Computed properties of NbTiMo2Si4 (Pm)

This crystal was derived from ZrTiMo2Si4 (Pm; itself made from TiSi by substitution) by replacing Zr by Nb.

How was it computed?
Structure relaxed by r2SCAN in our DFT code. Relaxed separately: PBEsol (our DFT code).

Computing times, on virtual CPUs of a shared AMD EPYC server
Method | k-points | One run
r2SCAN (our DFT code) | 7×9×6 | 1.7 min on 1 CPU
PBEsol (our DFT code) | 7×9×6 | 51 s on 1 CPU
r2SCAN+rVV10 (VASP) | 7×9×6 | not given
TM (VASP) | 7×9×6 | not given
HSE06 (our DFT code) | 6×7×5 | 2.8 min on 2 CPUs
HISS (our DFT code) | 6×7×5 | 2.9 min on 2 CPUs
One run is the wall time to compute the 8-atom cell from scratch, at fixed geometry with those k-points, plus any analysis of its bands, orbitals and charges, which differs between methods.

The resistivity is only the part that phonons cause in a perfect, ordered crystal, by the Boltzmann equation with harmonic phonons and no thermal expansion. In tests, half of 74 compounds measured 1.1 to 2 times r2SCAN's value, or 1.2 to 2.1 times PBEsol's, in part from their defects. A quarter measured more, carbides often several times as much, and a few about a third less than was computed. With a mean free path under about 3 nm a real metal's resistivity begins to saturate. That is left out, and may be why PBEsol puts titanium's and vanadium's about 25% high. Vanadium's is 60% high in r2SCAN, which makes its coupling too strong. The mean over directions is the inverse of the mean conductivity, and is near a polycrystal's value.

What does the calculation predict?
Method | Formation energy (eV/atom) | Volume per atom (Å³) | Resistivity from phonons at 300 K (mean over directions), in μΩ cm | Bulk modulus (GPa)
r2SCAN | −0.477 | 14.54 | 72.2 | n/a
PBEsol | −0.544 | 14.36 | 78.5 | 200

It has no band gap in r2SCAN, and the states at the Fermi level are mainly Mo d, Ti d and Nb d. It has none in HSE06 or HISS either.

What is known of its stability?
At 0 K, r2SCAN finds no imaginary vibration in a supercell of 96 atoms, though the machine-learned potential PET-MAD-S 1.6 finds it unstable, with imaginary vibration in a supercell of 64 atoms (down to 107i cm⁻¹).

Where are the atoms?
The crystal is monoclinic (Pm). Its primitive cell in JSON:
{"lattice_angstrom": [[4.8562, 0.0, -0.0683], [0.0, 3.9919, 0.0], [-0.0928, 0.0, 6.0019]], "species": ["Si", "Si", "Si", "Si", "Ti", "Nb", "Mo", "Mo"], "fractional": [[0.8403, 0.5, 0.5362], [0.1563, 0.0, 0.4696], [0.3631, 0.0, 0.939], [0.6397, 0.5, 0.055], [0.8612, 0.0, 0.827], [0.1391, 0.5, 0.1732], [0.3555, 0.5, 0.6805], [0.6447, 0.0, 0.3195]]}